Relaxed structures: Sr6LiMgIn4

A uniaxial stress strained Sr6LiMgIn4 along [100]. Positive strain is tensile. Indices refer to the conventional cell of the ordered crystal (C2/m). The atoms and the rest of the lattice relaxed, so that the only stress is the imposed one.

Sr6LiMgIn4 (C2/m), relaxed in r2SCAN:
{"group": "C2/m", "cell": {"a": 11.614, "b": 8.097, "c": 9.239, "beta": 108.4}, "sites": [["In", "4i", 0.1692, 0.5, 0.6804], ["In", "4i", 0.1697, 0, 0.68], ["Li", "2a", 0, 0, 0], ["Mg", "2b", 0, 0.5, 0], ["Sr", "4e", 0.25, 0.25, 0], ["Sr", "8j", 0.0866, 0.2498, 0.3451]]}

Sr6LiMgIn4 (C2/m), relaxed in PBEsol:
{"group": "C2/m", "cell": {"a": 11.443, "b": 7.984, "c": 9.095, "beta": 108.46}, "sites": [["In", "4i", 0.168, 0.5, 0.6775], ["In", "4i", 0.1692, 0, 0.6774], ["Li", "2a", 0, 0, 0], ["Mg", "2b", 0, 0.5, 0], ["Sr", "4e", 0.25, 0.25, 0], ["Sr", "8j", 0.0864, 0.2496, 0.3438]]}

Sr6LiMgIn4 (C2/m), relaxed in HSE06:
{"group": "C2/m", "cell": {"a": 11.671, "b": 8.11, "c": 9.287, "beta": 108.6}, "sites": [["In", "4i", 0.1683, 0.5, 0.6781], ["In", "4i", 0.1689, 0, 0.6778], ["Li", "2a", 0, 0, 0], ["Mg", "2b", 0, 0.5, 0], ["Sr", "4e", 0.25, 0.25, 0], ["Sr", "8j", 0.0864, 0.2497, 0.3434]]}

Sr6LiMgIn4 (C2/m), -0.5% uniaxial strain along [100], relaxed in r2SCAN:
{"group": "C2/m", "cell": {"a": 11.559, "b": 8.11, "c": 9.234, "beta": 108.31}, "sites": [["In", "4i", 0.1693, 0.5, 0.6804], ["In", "4i", 0.1699, 0, 0.6802], ["Li", "2a", 0, 0, 0], ["Mg", "2b", 0, 0.5, 0], ["Sr", "4e", 0.25, 0.25, 0], ["Sr", "8j", 0.0866, 0.2498, 0.3449]]}

Sr6LiMgIn4 (C2/m), -0.5% uniaxial strain along [100], relaxed in PBEsol:
{"group": "C2/m", "cell": {"a": 11.384, "b": 8.017, "c": 9.076, "beta": 108.36}, "sites": [["In", "4i", 0.1678, 0.5, 0.6772], ["In", "4i", 0.1692, 0, 0.6773], ["Li", "2a", 0, 0, 0], ["Mg", "2b", 0, 0.5, 0], ["Sr", "4e", 0.25, 0.25, 0], ["Sr", "8j", 0.0864, 0.2495, 0.3437]]}

Sr6LiMgIn4 (C2/m), -0.5% uniaxial strain along [100], relaxed in HSE06:
{"group": "C2/m", "cell": {"a": 11.61, "b": 8.127, "c": 9.279, "beta": 108.51}, "sites": [["In", "4i", 0.1683, 0.5, 0.6781], ["In", "4i", 0.1689, 0, 0.6778], ["Li", "2a", 0, 0, 0], ["Mg", "2b", 0, 0.5, 0], ["Sr", "4e", 0.25, 0.25, 0], ["Sr", "8j", 0.0863, 0.2497, 0.3433]]}

Sr6LiMgIn4 (C2/m), -1% uniaxial strain along [100], relaxed in r2SCAN:
{"group": "C2/m", "cell": {"a": 11.501, "b": 8.132, "c": 9.224, "beta": 108.22}, "sites": [["In", "4i", 0.1693, 0.5, 0.6806], ["In", "4i", 0.1699, 0, 0.6803], ["Li", "2a", 0, 0, 0], ["Mg", "2b", 0, 0.5, 0], ["Sr", "4e", 0.25, 0.25, 0], ["Sr", "8j", 0.0866, 0.2498, 0.3449]]}

Sr6LiMgIn4 (C2/m), -1% uniaxial strain along [100], relaxed in PBEsol:
{"group": "C2/m", "cell": {"a": 11.326, "b": 8.062, "c": 9.048, "beta": 108.24}, "sites": [["In", "4i", 0.1676, 0.5, 0.6768], ["In", "4i", 0.169, 0, 0.677], ["Li", "2a", 0, 0, 0], ["Mg", "2b", 0, 0.5, 0], ["Sr", "4e", 0.25, 0.25, 0], ["Sr", "8j", 0.0864, 0.2495, 0.3435]]}

Sr6LiMgIn4 (C2/m), -1% uniaxial strain along [100], relaxed in HSE06:
{"group": "C2/m", "cell": {"a": 11.552, "b": 8.148, "c": 9.268, "beta": 108.4}, "sites": [["In", "4i", 0.1683, 0.5, 0.678], ["In", "4i", 0.1691, 0, 0.6779], ["Li", "2a", 0, 0, 0], ["Mg", "2b", 0, 0.5, 0], ["Sr", "4e", 0.25, 0.25, 0], ["Sr", "8j", 0.0863, 0.2496, 0.3431]]}

Sr6LiMgIn4 (C2/m), -1.5% uniaxial strain along [100], relaxed in r2SCAN:
{"group": "C2/m", "cell": {"a": 11.443, "b": 8.162, "c": 9.206, "beta": 108.11}, "sites": [["In", "4i", 0.1692, 0.5, 0.6804], ["In", "4i", 0.1699, 0, 0.6804], ["Li", "2a", 0, 0, 0], ["Mg", "2b", 0, 0.5, 0], ["Sr", "4e", 0.25, 0.25, 0], ["Sr", "8j", 0.0866, 0.2497, 0.3447]]}

Sr6LiMgIn4 (C2/m), -1.5% uniaxial strain along [100], relaxed in PBEsol:
{"group": "C2/m", "cell": {"a": 11.269, "b": 8.122, "c": 9.008, "beta": 108.12}, "sites": [["In", "4i", 0.1673, 0.5, 0.6762], ["In", "4i", 0.1688, 0, 0.6765], ["Li", "2a", 0, 0, 0], ["Mg", "2b", 0, 0.5, 0], ["Sr", "4e", 0.25, 0.25, 0], ["Sr", "8j", 0.0865, 0.2494, 0.3433]]}

Sr6LiMgIn4 (C2/m), -1.5% uniaxial strain along [100], relaxed in HSE06:
{"group": "C2/m", "cell": {"a": 11.493, "b": 8.179, "c": 9.25, "beta": 108.28}, "sites": [["In", "4i", 0.1683, 0.5, 0.6778], ["In", "4i", 0.169, 0, 0.6777], ["Li", "2a", 0, 0, 0], ["Mg", "2b", 0, 0.5, 0], ["Sr", "4e", 0.25, 0.25, 0], ["Sr", "8j", 0.0863, 0.2497, 0.3429]]}

Sr6LiMgIn4 (C2/m), -1.5% uniaxial strain along [100], other dimensions held, relaxed in r2SCAN:
{"group": "C2/m", "cell": {"a": 11.443, "b": 8.092, "c": 9.228, "beta": 108.13}, "sites": [["In", "4i", 0.1695, 0.5, 0.6808], ["In", "4i", 0.1701, 0, 0.6805], ["Li", "2a", 0, 0, 0], ["Mg", "2b", 0, 0.5, 0], ["Sr", "4e", 0.25, 0.25, 0], ["Sr", "8j", 0.0865, 0.2498, 0.3449]]}

Sr6LiMgIn4 (C2/m), -1.5% uniaxial strain along [100], other dimensions held, relaxed in PBEsol:
{"group": "C2/m", "cell": {"a": 11.269, "b": 7.987, "c": 9.077, "beta": 108.16}, "sites": [["In", "4i", 0.1679, 0.5, 0.6775], ["In", "4i", 0.1695, 0, 0.6777], ["Li", "2a", 0, 0, 0], ["Mg", "2b", 0, 0.5, 0], ["Sr", "4e", 0.25, 0.25, 0], ["Sr", "8j", 0.0863, 0.2494, 0.3436]]}

Sr6LiMgIn4 (C2/m), -1.5% uniaxial strain along [100], other dimensions held, relaxed in HSE06:
{"group": "C2/m", "cell": {"a": 11.493, "b": 8.115, "c": 9.268, "beta": 108.3}, "sites": [["In", "4i", 0.1684, 0.5, 0.6782], ["In", "4i", 0.1693, 0, 0.6781], ["Li", "2a", 0, 0, 0], ["Mg", "2b", 0, 0.5, 0], ["Sr", "4e", 0.25, 0.25, 0], ["Sr", "8j", 0.0862, 0.2496, 0.3431]]}
